Relaxed structures: ZrC

The crystal structure of ZrC was changed from rocksalt to P63/mmc, zinc blende or WC type. The composition was held, and the atoms and the lattice relaxed within each structure's symmetry.

ZrC (P63/mmc), relaxed in r2SCAN:
{"group": "P6_3/mmc", "cell": {"a": 3.366, "c": 5.317}, "sites": [["C", "2a", 0, 0, 0], ["Zr", "2c", "1/3", "2/3", 0.25]]}

ZrC (P-6m2), unstable to distortion according to a learned potential, relaxed in r2SCAN:
{"group": "P-6m2", "cell": {"a": 3.272, "c": 2.932}, "sites": [["C", "1d", "1/3", "2/3", 0.5], ["Zr", "1a", 0, 0, 0]]}
